Relaxed structures: MgHf3Pd12

One point defect at a time was put into MgHf3Pd12: Hf vacancy (site 2 of 2); Mg-on-Hf antisite (site 2 of 2). The perfect cell has 32 atoms. Its lattice was held, and the atoms relaxed.

A neutral Hf vacancy (site 2 of 2) in MgHf3Pd12 (P4/mmm), 32-atom cell, relaxed in r2SCAN (VASP):
{"group": "I4mm", "cell": {"a": 5.62, "c": 31.703}, "sites": [["Hf", "2a", 0, 0, 0.2493], ["Hf", "2a", 0, 0, 0.3767], ["Hf", "2a", 0, 0, 0.623], ["Hf", "2a", 0, 0, 0.7451], ["Hf", "2a", 0, 0, 0.8775], ["Mg", "2a", 0, 0, 0.0002], ["Mg", "2a", 0, 0, 0.5044], ["Pd", "4b", 0, 0.5, 0.0011], ["Pd", "4b", 0, 0.5, 0.1252], ["Pd", "4b", 0, 0.5, 0.2494], ["Pd", "4b", 0, 0.5, 0.3745], ["Pd", "8c", 0.2473, 0.2473, 0.0643], ["Pd", "8c", 0.2479, 0.2479, 0.1864], ["Pd", "8c", 0.2494, 0.2494, 0.8119], ["Pd", "8c", 0.2495, 0.2495, 0.4376]]}

A neutral Hf vacancy (site 2 of 2) in MgHf3Pd12 (P4/mmm), 32-atom cell, relaxed in PBEsol (VASP):
{"group": "I4mm", "cell": {"a": 5.579, "c": 31.489}, "sites": [["Hf", "2a", 0, 0, 0.2491], ["Hf", "2a", 0, 0, 0.3767], ["Hf", "2a", 0, 0, 0.6232], ["Hf", "2a", 0, 0, 0.7455], ["Hf", "2a", 0, 0, 0.8773], ["Mg", "2a", 0, 0, 0.0005], ["Mg", "2a", 0, 0, 0.504], ["Pd", "4b", 0, 0.5, 0.0012], ["Pd", "4b", 0, 0.5, 0.1252], ["Pd", "4b", 0, 0.5, 0.2493], ["Pd", "4b", 0, 0.5, 0.3746], ["Pd", "8c", 0.247, 0.247, 0.0644], ["Pd", "8c", 0.2479, 0.2479, 0.1862], ["Pd", "8c", 0.2495, 0.2495, 0.8119], ["Pd", "8c", 0.2496, 0.2496, 0.4377]]}

A neutral Mg-on-Hf antisite (site 2 of 2) in MgHf3Pd12 (P4/mmm), 32-atom cell, relaxed in r2SCAN (VASP):
{"group": "I4mm", "cell": {"a": 5.62, "c": 31.703}, "sites": [["Hf", "2a", 0, 0, 0.2492], ["Hf", "2a", 0, 0, 0.3771], ["Hf", "2a", 0, 0, 0.6225], ["Hf", "2a", 0, 0, 0.7482], ["Hf", "2a", 0, 0, 0.8773], ["Mg", "2a", 0, 0, 0.0002], ["Mg", "2a", 0, 0, 0.1236], ["Mg", "2a", 0, 0, 0.5017], ["Pd", "4b", 0, 0.5, 0.1253], ["Pd", "4b", 0, 0.5, 0.2502], ["Pd", "4b", 0, 0.5, 0.3746], ["Pd", "4b", 0, 0.5, 0.4999], ["Pd", "8c", 0.2495, 0.2495, 0.6878], ["Pd", "8c", 0.2497, 0.2497, 0.5627], ["Pd", "8c", 0.2499, 0.2499, 0.4371], ["Pd", "8c", 0.25, 0.25, 0.3124]]}

A neutral Mg-on-Hf antisite (site 2 of 2) in MgHf3Pd12 (P4/mmm), 32-atom cell, relaxed in PBEsol (VASP):
{"group": "I4mm", "cell": {"a": 5.579, "c": 31.489}, "sites": [["Hf", "2a", 0, 0, 0.2493], ["Hf", "2a", 0, 0, 0.377], ["Hf", "2a", 0, 0, 0.6227], ["Hf", "2a", 0, 0, 0.7484], ["Hf", "2a", 0, 0, 0.8771], ["Mg", "2a", 0, 0, 0.0002], ["Mg", "2a", 0, 0, 0.1237], ["Mg", "2a", 0, 0, 0.5014], ["Pd", "4b", 0, 0.5, 0.1252], ["Pd", "4b", 0, 0.5, 0.2502], ["Pd", "4b", 0, 0.5, 0.3747], ["Pd", "4b", 0, 0.5, 0.5], ["Pd", "8c", 0.2494, 0.2494, 0.6877], ["Pd", "8c", 0.2496, 0.2496, 0.5626], ["Pd", "8c", 0.2499, 0.2499, 0.4372], ["Pd", "8c", 0.25, 0.25, 0.3125]]}
